Relaxed structures: Sc5ZrP6

Films of Sc5ZrP6 with (010) faces were cut to different thicknesses. Each has the bulk's composition, and bare surfaces. Indices refer to the conventional cell of the ordered crystal (C2/m). On the cubic axes of the simpler crystal in which Sc and Zr aren't told apart, (010) is of the type {110}. The in-plane lattice was held at the bulk's, and all atoms relaxed.

Sc5ZrP6 (C2/m), relaxed in PBEsol:
{"group": "C2/m", "cell": {"a": 6.422, "b": 11.118, "c": 6.421, "beta": 109.49}, "sites": [["P", "4i", 0.2497, 0, 0.7501], ["P", "8j", 0.2497, 0.1668, 0.2496], ["Sc", "2a", 0, 0, 0], ["Sc", "4g", 0, 0.3335, 0], ["Sc", "4h", 0, 0.1667, 0.5], ["Zr", "2d", 0, 0.5, 0.5]]}

The (010) surface of Sc5ZrP6 (C2/m), 5.6 Å film, relaxed in r2SCAN:
12
Lattice="6.5014 0.0009 0 -2.169 6.1289 0 0 0 16.7093" pbc="T T F"
P 4.328 1.525 6.403
P 0.004 4.605 6.403
Sc 0 0 6.633
Sc 2.166 3.065 6.633
Zr 3.251 0 8.355
P 1.086 1.53 8.355
Sc -1.085 3.064 8.355
P 3.246 4.6 8.355
Sc 0 0 10.076
Sc 2.166 3.065 10.076
P 4.328 1.525 10.306
P 0.004 4.605 10.306

The (010) surface of Sc5ZrP6 (C2/m), 5.6 Å film, relaxed in PBEsol:
12
Lattice="6.4216 0.0001 0 -2.1432 6.0534 0 0 0 16.7093" pbc="T T F"
P 4.276 1.507 6.405
P 0.003 4.547 6.405
Sc 0 0 6.645
Sc 2.139 3.027 6.645
Zr 3.211 0 8.355
P 1.069 1.514 8.355
Sc -1.072 3.027 8.355
P 3.21 4.539 8.355
Sc 0 0 10.065
Sc 2.139 3.027 10.065
P 4.276 1.507 10.304
P 0.003 4.547 10.304

The (010) surface of Sc5ZrP6 (C2/m), 11.1 Å film, relaxed in r2SCAN:
24
Lattice="6.5015 0.001 0 -2.169 6.1287 0 0 0 22.2687" pbc="T T F"
P 4.33 1.526 6.365
P 0.003 4.603 6.365
Sc 0 0 6.664
Sc 2.166 3.065 6.664
Zr 3.251 0 8.223
Sc -1.085 3.064 8.244
P 1.085 1.531 8.341
P 3.248 4.598 8.341
P 4.334 1.533 10.171
P -0.001 4.597 10.171
Sc 0 0 10.266
Sc 2.166 3.065 10.268
Sc 3.251 0 12.001
Sc -1.085 3.064 12.003
P 1.083 1.532 12.098
P 3.249 4.597 12.098
P 4.332 1.534 13.928
P 0 4.596 13.928
Sc 0 0 14.024
Zr 2.166 3.065 14.046
Sc 3.251 0 15.605
Sc -1.085 3.064 15.605
P 1.087 1.539 15.904
P 3.245 4.591 15.904

The (010) surface of Sc5ZrP6 (C2/m), 11.1 Å film, relaxed in PBEsol:
24
Lattice="6.4213 0 0 -2.1432 6.0538 0 0 0 22.2687" pbc="T T F"
P 4.277 1.508 6.406
P 0.001 4.546 6.406
Sc 0 0 6.707
Sc 2.139 3.027 6.706
Zr 3.211 0 8.278
Sc -1.072 3.027 8.291
P 1.067 1.516 8.384
P 3.211 4.538 8.384
P 4.282 1.516 10.18
P -0.004 4.538 10.18
Sc 0 0 10.267
Sc 2.139 3.027 10.271
Sc 3.211 0 11.998
Sc -1.072 3.027 12.002
P 1.068 1.511 12.089
P 3.21 4.543 12.089
P 4.282 1.511 13.885
P -0.004 4.543 13.885
Sc 0 0 13.977
Zr 2.139 3.027 13.99
Sc 3.211 0 15.563
Sc -1.072 3.027 15.562
P 1.072 1.519 15.862
P 3.206 4.535 15.862

The (010) surface of Sc5ZrP6 (C2/m), 16.7 Å film, relaxed in r2SCAN:
36
Lattice="6.5015 0.001 0 -2.169 6.1287 0 0 0 27.8281" pbc="T T F"
P 4.33 1.526 6.335
P 0.002 4.603 6.335
Sc 0 0 6.624
Sc 2.166 3.065 6.624
Zr 3.251 0 8.197
Sc -1.085 3.064 8.221
P 1.085 1.532 8.304
P 3.247 4.598 8.304
P 4.333 1.532 10.147
P -0.001 4.598 10.147
Sc 0 0 10.223
Sc 2.166 3.065 10.223
Sc 3.251 0 12.028
P 1.082 1.532 12.046
Sc -1.085 3.064 12.03
P 3.25 4.598 12.046
Sc 0 0 13.914
P 4.331 1.535 13.914
Zr 2.166 3.065 13.914
P 0.001 4.595 13.914
Sc 3.251 0 15.8
P 1.082 1.532 15.782
Sc -1.085 3.064 15.799
P 3.25 4.598 15.782
Sc 0 0 17.605
Sc 2.166 3.065 17.605
P 4.333 1.532 17.681
P -0.001 4.598 17.681
P 1.085 1.532 19.524
P 3.247 4.598 19.524
Zr 3.251 0 19.631
Sc -1.085 3.064 19.607
Sc 0 0 21.204
Sc 2.166 3.065 21.204
P 4.33 1.526 21.493
P 0.002 4.603 21.493

The (010) surface of Sc5ZrP6 (C2/m), 16.7 Å film, relaxed in PBEsol:
36
Lattice="6.4213 0 0 -2.1432 6.0538 0 0 0 27.8281" pbc="T T F"
P 4.278 1.509 6.414
P 0 4.545 6.414
Sc 0 0 6.703
Sc 2.139 3.027 6.701
Zr 3.211 0 8.284
Sc -1.072 3.027 8.301
P 1.068 1.516 8.38
P 3.21 4.538 8.38
P 4.281 1.515 10.194
P -0.003 4.539 10.194
Sc 0 0 10.261
Sc 2.139 3.027 10.264
Sc 3.211 0 12.053
P 1.067 1.51 12.066
Sc -1.072 3.027 12.057
P 3.211 4.544 12.066
Sc 0 0 13.914
P 4.281 1.512 13.914
Zr 2.139 3.027 13.914
P -0.003 4.542 13.914
Sc 3.211 0 15.775
P 1.067 1.51 15.762
Sc -1.072 3.027 15.771
P 3.211 4.544 15.762
Sc 0 0 17.567
P 4.281 1.515 17.634
Sc 2.139 3.027 17.564
P -0.003 4.539 17.634
P 1.068 1.516 19.448
P 3.21 4.538 19.448
Zr 3.211 0 19.544
Sc -1.072 3.027 19.528
Sc 0 0 21.125
Sc 2.139 3.027 21.127
P 4.278 1.509 21.414
P 0 4.545 21.414
